Relaxed structures: SnGeSiN4

The outermost plane of Sn on both faces of a (100) film of SnGeSiN4 was replaced by Zr, Hf or Pb. The film has 28 atoms in its cell. They relaxed, at the in-plane lattice that an earlier step gave it.

A (100) film of SnGeSiN4, about 14 Å thick (on the ordered crystal's own axes), relaxed in PBEsol:
28
Lattice="8.1978 0 0 0 3.1227 0 0 0 25.8818" pbc="T T F"
Sn 4.199 2.342 6.922
N 8.073 0.781 7.081
N 2.191 2.342 7.102
Si 1.456 0.781 7.645
N 5.153 0.781 7.666
Ge 6.877 0.781 8.4
N 1.717 0.781 9.398
N 6.843 2.342 9.4
Ge 1.663 2.342 10.422
Si 6.81 2.342 11.13
N 6.073 0.781 11.587
N 0.269 2.342 11.626
N 3.095 2.342 11.585
Sn 4.124 0.781 12.271
Sn 0.692 2.342 13.611
N 1.722 0.781 14.296
N 4.547 0.781 14.256
N 6.942 2.342 14.295
Si 6.204 0.781 14.751
Ge 3.153 0.781 15.46
N 6.171 0.781 16.482
N 3.099 2.342 16.484
Ge 6.138 2.342 17.482
Si 3.36 2.342 18.237
N 7.862 2.342 18.216
N 2.625 0.781 18.779
N 4.941 2.342 18.801
Sn 0.618 0.781 18.96

A (100) film of SnGeSiN4, about 14 Å thick (on the ordered crystal's own axes), with Zr for the outermost Sn, relaxed in PBEsol:
28
Lattice="8.1978 0 0 0 3.1227 0 0 0 25.103" pbc="T T F"
Zr 4.388 2.342 6.208
N 0.125 0.781 6.666
N 5.382 0.781 6.861
N 2.513 2.342 6.886
Si 1.671 0.781 7.343
Ge 7.025 0.781 7.885
N 6.868 2.342 8.897
N 1.787 0.781 9.088
Ge 1.714 2.342 10.093
Si 6.82 2.342 10.634
N 6.079 0.781 11.101
N 0.254 2.342 11.209
N 3.116 2.342 11.274
Sn 4.178 0.781 11.9
Sn 0.638 2.342 13.203
N 1.7 0.781 13.829
N 4.562 0.781 13.894
N 6.935 2.342 14.002
Si 6.195 0.781 14.47
Ge 3.103 0.781 15.01
N 3.03 2.342 16.015
N 6.146 0.781 16.206
Ge 5.989 2.342 17.218
Si 3.145 2.342 17.76
N 2.304 0.781 18.217
N 7.632 2.342 18.242
N 4.691 2.342 18.437
Zr 0.429 0.781 18.895

A (100) film of SnGeSiN4, about 14 Å thick (on the ordered crystal's own axes), with Hf for the outermost Sn, relaxed in PBEsol:
28
Lattice="8.1978 0 0 0 3.1227 0 0 0 25.103" pbc="T T F"
Hf 4.387 2.342 6.203
N 0.13 0.781 6.672
N 5.357 0.781 6.873
N 2.528 2.342 6.891
Si 1.684 0.781 7.347
Ge 7.014 0.781 7.881
N 6.872 2.342 8.893
N 1.789 0.781 9.091
Ge 1.715 2.342 10.095
Si 6.821 2.342 10.63
N 6.08 0.781 11.097
N 0.254 2.342 11.209
N 3.117 2.342 11.277
Sn 4.18 0.781 11.899
Sn 0.637 2.342 13.204
N 1.7 0.781 13.826
N 4.563 0.781 13.894
N 6.934 2.342 14.006
Si 6.194 0.781 14.473
Ge 3.101 0.781 15.008
N 3.027 2.342 16.012
N 6.143 0.781 16.21
Ge 6 2.342 17.222
Si 3.132 2.342 17.756
N 2.289 0.781 18.212
N 7.657 2.342 18.23
N 4.686 2.342 18.431
Hf 0.429 0.781 18.9

A (100) film of SnGeSiN4, about 14 Å thick (on the ordered crystal's own axes), with Pb for the outermost Sn, relaxed in PBEsol:
28
Lattice="8.1978 0 0 0 3.1227 0 0 0 25.103" pbc="T T F"
Pb 4.217 2.342 6.151
N 8.002 0.781 6.73
N 2.082 2.342 6.693
Si 1.442 0.781 7.255
N 5.028 0.781 7.349
Ge 6.735 0.781 8.025
N 1.67 0.781 9.012
N 6.826 2.342 9.029
Ge 1.654 2.342 10.02
Si 6.815 2.342 10.759
N 6.077 0.781 11.217
N 0.272 2.342 11.248
N 3.084 2.342 11.191
Sn 4.112 0.781 11.872
Sn 0.704 2.342 13.231
N 1.732 0.781 13.912
N 4.544 0.781 13.855
N 6.938 2.342 13.886
Si 6.199 0.781 14.344
Ge 3.163 0.781 15.083
N 6.188 0.781 16.074
N 3.147 2.342 16.091
Ge 6.28 2.342 17.078
Si 3.375 2.342 17.848
N 7.986 2.342 17.754
N 2.735 0.781 18.41
N 5.012 2.342 18.373
Pb 0.599 0.781 18.952
